Relaxed structures: HgCdSTe

Superlattices of HgCdSTe and HgCdSSe were built with (0001) interfaces. Each has n planes of Te and then n of Se, and n was varied. Each stands free: its atoms and lattice relaxed, so the two kinds of layer share one in-plane lattice. The two pure crystals are given unstrained, in the same structure.

HgCdSTe (R3m), relaxed in vdW-DF3-opt2 (Quantum ESPRESSO):
{"group": "R3m", "cell": {"a": 4.413, "c": 43.492}, "sites": [["Cd", "3a", 0, 0, 0.0046], ["Cd", "3a", 0, 0, 0.7454], ["Hg", "3a", 0, 0, 0.2464], ["Hg", "3a", 0, 0, 0.5046], ["S", "3a", 0, 0, 0.0632], ["S", "3a", 0, 0, 0.5631], ["Te", "3a", 0, 0, 0.312], ["Te", "3a", 0, 0, 0.8108]]}

Hg2Cd2S2TeSe (R3m), 1 + 1 superlattice, relaxed in PBEsol (VASP):
{"group": "R3m", "cell": {"a": 4.3, "c": 42.295}, "sites": [["Cd", "3a", 0, 0, 0.2507], ["Cd", "3a", 0, 0, 0.9937], ["Hg", "3a", 0, 0, 0.4998], ["Hg", "3a", 0, 0, 0.755], ["S", "3a", 0, 0, 0.4396], ["S", "3a", 0, 0, 0.9343], ["Se", "3a", 0, 0, 0.1883], ["Te", "3a", 0, 0, 0.6884]]}

Hg2Cd2S2TeSe (R3m), 1 + 1 superlattice, relaxed in vdW-DF3-opt2 (Quantum ESPRESSO):
{"group": "R3m", "cell": {"a": 4.343, "c": 42.715}, "sites": [["Cd", "3a", 0, 0, 0.2508], ["Cd", "3a", 0, 0, 0.9936], ["Hg", "3a", 0, 0, 0.4999], ["Hg", "3a", 0, 0, 0.7551], ["S", "3a", 0, 0, 0.4397], ["S", "3a", 0, 0, 0.9342], ["Se", "3a", 0, 0, 0.1884], ["Te", "3a", 0, 0, 0.6883]]}

Hg2Cd2S2TeSe (R3m), 2 + 2 superlattice, relaxed in r2SCAN (VASP):
{"group": "R3m", "cell": {"a": 4.338, "c": 85.22}, "sites": [["Cd", "3a", 0, 0, 0.1267], ["Cd", "3a", 0, 0, 0.4984], ["Cd", "3a", 0, 0, 0.6267], ["Cd", "3a", 0, 0, 0.9984], ["Hg", "3a", 0, 0, 0.2457], ["Hg", "3a", 0, 0, 0.3788], ["Hg", "3a", 0, 0, 0.7513], ["Hg", "3a", 0, 0, 0.8737], ["S", "3a", 0, 0, 0.2159], ["S", "3a", 0, 0, 0.4685], ["S", "3a", 0, 0, 0.7211], ["S", "3a", 0, 0, 0.9685], ["Se", "3a", 0, 0, 0.0955], ["Se", "3a", 0, 0, 0.8422], ["Te", "3a", 0, 0, 0.3455], ["Te", "3a", 0, 0, 0.5933]]}

Hg2Cd2S2TeSe (R3m), 2 + 2 superlattice, relaxed in PBEsol (VASP):
{"group": "R3m", "cell": {"a": 4.298, "c": 84.589}, "sites": [["Cd", "3a", 0, 0, 0.1267], ["Cd", "3a", 0, 0, 0.4984], ["Cd", "3a", 0, 0, 0.6267], ["Cd", "3a", 0, 0, 0.9983], ["Hg", "3a", 0, 0, 0.2457], ["Hg", "3a", 0, 0, 0.3788], ["Hg", "3a", 0, 0, 0.7512], ["Hg", "3a", 0, 0, 0.8737], ["S", "3a", 0, 0, 0.216], ["S", "3a", 0, 0, 0.4685], ["S", "3a", 0, 0, 0.7211], ["S", "3a", 0, 0, 0.9685], ["Se", "3a", 0, 0, 0.0954], ["Se", "3a", 0, 0, 0.8423], ["Te", "3a", 0, 0, 0.3455], ["Te", "3a", 0, 0, 0.5934]]}

HgCdSSe (R3m), relaxed in r2SCAN (VASP):
{"group": "R3m", "cell": {"a": 4.269, "c": 41.84}, "sites": [["Cd", "3a", 0, 0, 0.0019], ["Cd", "3a", 0, 0, 0.7479], ["Hg", "3a", 0, 0, 0.2487], ["Hg", "3a", 0, 0, 0.5017], ["S", "3a", 0, 0, 0.0628], ["S", "3a", 0, 0, 0.5629], ["Se", "3a", 0, 0, 0.3128], ["Se", "3a", 0, 0, 0.8114]]}

HgCdSSe (R3m), relaxed in PBEsol (VASP):
{"group": "R3m", "cell": {"a": 4.234, "c": 41.51}, "sites": [["Cd", "3a", 0, 0, 0.002], ["Cd", "3a", 0, 0, 0.7478], ["Hg", "3a", 0, 0, 0.2486], ["Hg", "3a", 0, 0, 0.5017], ["S", "3a", 0, 0, 0.0629], ["S", "3a", 0, 0, 0.5628], ["Se", "3a", 0, 0, 0.3127], ["Se", "3a", 0, 0, 0.8114]]}
